Computed properties of CuAgGeS3 (P1)

CuAgGeS3 was derived from Cu2GeS3 (Cc) by replacing 50% of the Cu by Ag in an ordered pattern.

We optimised the atoms and lattice with plane-wave r2SCAN in VASP. We then ran the hybrid TPSSh (VASP) on the result. For comparison we relaxed it with PBEsol (GPAW).

Computing times, on virtual CPUs of a shared Intel Xeon server
Method | k-points | One run
r2SCAN (VASP) | 5×5×4 | not given
r2SCAN (GPAW) | 5×5×4 | 7.4 min on 8 CPUs
PBEsol (GPAW) | 5×5×4 | 2.1 min on 8 CPUs
TPSSh (VASP) | 3×3×2 | not given
One run is the wall time to compute the 12-atom cell from scratch, at fixed geometry with those k-points, plus any analysis of its bands, orbitals and charges, which differs between methods.

The formation energy's elemental references include the S8 molecule. TPSSh is a global hybrid on the meta-GGA TPSS.

Property | r2SCAN | TPSSh | PBEsol
Band gap (eV) | 0.54 | 1.02 | 0.16
Formation energy (eV/atom) | −0.354 | n/a | −0.297
Volume per atom (Å³) | 20.12 | n/a | 19.75
Harmonic-mean electron mass (m_e) | 0.138 | n/a | n/a
Harmonic-mean hole mass (m_e) | 0.44 | n/a | n/a

In r2SCAN the gap is direct; the valence edge is mainly Cu d and S p; the conduction edge is mainly S s, S p and Ge s. The hybrid HSE06 in the program VASP has no result, as it relaxes the crystal to another structure.

At 0 K, the machine-learned potential PET-OMAD-S finds no imaginary vibration at the zone centre. Its r2SCAN energy of mixing from Cu2GeS3 and Ag2GeS3 in the Cc structure is +9 meV/atom.

The crystal is triclinic (P1). Its primitive cell in extended XYZ format, in Å:
12
Lattice="3.3162 -5.8675 0.0629 3.3035 5.8603 0.0339 -2.0778 -0.0135 6.1889" pbc="T T T"
S 2.137 0.982 5.356
S 3.429 -0.798 2.287
S 3.1 2.836 2.369
S 2.416 -2.662 5.557
S -0.947 -1.164 5.478
S 0.028 0.762 2.388
Ag 1.268 -4.81 6.084
Ag 2.204 -2.953 3.044
Cu 2.281 4.781 3.222
Cu 3.314 2.887 0.116
Ge 1.157 -0.972 6.136
Ge 2.109 0.972 3.01